Relaxed structures: Ge4SSeTe2

Sheets with different numbers of (001) layers were taken from layered Ge4SSeTe2, stacked as in the bulk. Indices refer to the conventional cell of the ordered crystal (P21/m). Each sheet stands free in vacuum, and its atoms and in-plane lattice relaxed.

A sheet of Ge4SSeTe2 (P21/m), 1 layer, relaxed in rev-vdW-DF2 (Quantum ESPRESSO):
16
Lattice="4.0479 0 0 0 8.5657 0 0 0 21.8545" pbc="T T F"
Se 1.012 0.491 6.623
Ge 3.036 2.88 6.69
Te 1.012 4.831 6.665
Ge 3.036 7.37 6.845
S 3.036 2.576 9.066
Ge 1.012 1.013 9.154
Ge 1.012 5.052 9.428
Te 3.036 6.995 9.588
Te 1.012 2.212 12.266
Ge 3.036 4.155 12.427
Ge 3.036 8.194 12.7
S 1.012 6.632 12.789
Ge 1.012 1.837 15.01
Se 3.036 0.15 15.231
Te 3.036 4.376 15.189
Ge 1.012 6.327 15.164

A sheet of Ge4SSeTe2 (P21/m), 2 layers, relaxed in rev-vdW-DF2 (Quantum ESPRESSO):
32
Lattice="4.0512 0 0 0 8.4643 0 0 0 33.778" pbc="T T F"
Se 1.013 0.562 6.687
Ge 3.038 2.895 6.829
Te 1.013 4.844 6.785
Ge 3.038 7.352 6.892
S 3.038 2.607 9.212
Ge 1.013 1.043 9.27
Ge 1.013 5.034 9.555
Te 3.038 6.992 9.663
Te 1.013 1.715 12.418
Ge 3.038 3.657 12.445
S 1.013 6.123 12.797
Ge 3.038 7.68 12.773
Te 3.038 3.865 15.243
Ge 1.013 5.842 15.222
Ge 1.013 1.418 15.302
Se 3.038 8.136 15.436
Se 1.013 1.596 18.342
Te 1.013 5.867 18.535
Ge 3.038 8.314 18.476
Ge 3.038 3.89 18.556
Ge 1.013 2.053 21.005
S 3.038 3.609 20.981
Ge 1.013 6.076 21.333
Te 3.038 8.018 21.36
Te 1.013 2.741 24.115
Ge 3.038 4.698 24.223
Ge 3.038 0.226 24.508
S 1.013 7.125 24.566
Ge 1.013 2.381 26.886
Ge 1.013 6.837 26.949
Te 3.038 4.888 26.994
Se 3.038 0.706 27.091
